Relaxed structures: TiO2

Shear strain was applied to TiO2 between [001] and [110]. The strain is the decrease of the right angle between them, in hundredths of a radian. Only the atoms relaxed in the strained cells.

TiO2 (I41/amd), +0.75% shear strain between [001] and [110], relaxed in HSE06 (VASP):
{"group": "C2/c", "cell": {"a": 5.321, "b": 5.321, "c": 5.471, "beta": 118.67}, "sites": [["O", "8f", 0.2067, 0.3765, 0.6623], ["Ti", "4e", 0, 0.3735, 0.25]]}

TiO2 (I41/amd), +0.75% shear strain between [001] and [110], relaxed in PBEsol (VASP):
{"group": "C2/c", "cell": {"a": 5.336, "b": 5.336, "c": 5.459, "beta": 118.83}, "sites": [["O", "8f", 0.2081, 0.3765, 0.665], ["Ti", "4e", 0, 0.3733, 0.25]]}

TiO2 (I41/amd), +0.75% shear strain between [001] and [110], relaxed in r2SCAN (VASP):
{"group": "C2/c", "cell": {"a": 5.355, "b": 5.355, "c": 5.475, "beta": 118.85}, "sites": [["O", "8f", 0.2077, 0.3762, 0.6647], ["Ti", "4e", 0, 0.3734, 0.25]]}

TiO2 (I41/amd), +0.75% shear strain between [001] and [110], relaxed in vdW-DF-cx (SIESTA):
{"group": "C2/c", "cell": {"a": 5.367, "b": 5.367, "c": 5.446, "beta": 119.09}, "sites": [["O", "8f", 0.2092, 0.3763, 0.6676], ["Ti", "4e", 0, 0.3729, 0.25]]}

TiO2 (I41/amd), +1.5% shear strain between [001] and [110], relaxed in HSE06 (VASP):
{"group": "C2/c", "cell": {"a": 5.321, "b": 5.321, "c": 5.454, "beta": 118.34}, "sites": [["O", "8f", 0.2071, 0.3778, 0.6623], ["Ti", "4e", 0, 0.3719, 0.25]]}

TiO2 (I41/amd), +1.5% shear strain between [001] and [110], relaxed in PBEsol (VASP):
{"group": "C2/c", "cell": {"a": 5.336, "b": 5.336, "c": 5.441, "beta": 118.5}, "sites": [["O", "8f", 0.2086, 0.378, 0.6649], ["Ti", "4e", 0, 0.3716, 0.25]]}

TiO2 (I41/amd), +1.5% shear strain between [001] and [110], relaxed in r2SCAN (VASP):
{"group": "C2/c", "cell": {"a": 5.355, "b": 5.355, "c": 5.457, "beta": 118.52}, "sites": [["O", "8f", 0.2081, 0.3776, 0.6646], ["Ti", "4e", 0, 0.3718, 0.25]]}

TiO2 (I41/amd), +1.5% shear strain between [001] and [110], relaxed in vdW-DF-cx (SIESTA):
{"group": "C2/c", "cell": {"a": 5.367, "b": 5.367, "c": 5.428, "beta": 118.76}, "sites": [["O", "8f", 0.2097, 0.3777, 0.6675], ["Ti", "4e", 0, 0.3712, 0.25]]}

TiO2 (I41/amd), +2.25% shear strain between [001] and [110], relaxed in HSE06 (VASP):
{"group": "C2/c", "cell": {"a": 5.321, "b": 5.321, "c": 5.436, "beta": 118.01}, "sites": [["O", "8f", 0.2076, 0.3793, 0.6622], ["Ti", "4e", 0, 0.3704, 0.25]]}

TiO2 (I41/amd), +2.25% shear strain between [001] and [110], relaxed in PBEsol (VASP):
{"group": "C2/c", "cell": {"a": 5.336, "b": 5.336, "c": 5.424, "beta": 118.17}, "sites": [["O", "8f", 0.2091, 0.3794, 0.6648], ["Ti", "4e", 0, 0.3699, 0.25]]}

TiO2 (I41/amd), +2.25% shear strain between [001] and [110], relaxed in r2SCAN (VASP):
{"group": "C2/c", "cell": {"a": 5.355, "b": 5.355, "c": 5.44, "beta": 118.19}, "sites": [["O", "8f", 0.2085, 0.3788, 0.6646], ["Ti", "4e", 0, 0.3702, 0.25]]}

TiO2 (I41/amd), +2.25% shear strain between [001] and [110], relaxed in vdW-DF-cx (SIESTA):
{"group": "C2/c", "cell": {"a": 5.367, "b": 5.367, "c": 5.411, "beta": 118.44}, "sites": [["O", "8f", 0.21, 0.3791, 0.6674], ["Ti", "4e", 0, 0.3692, 0.25]]}
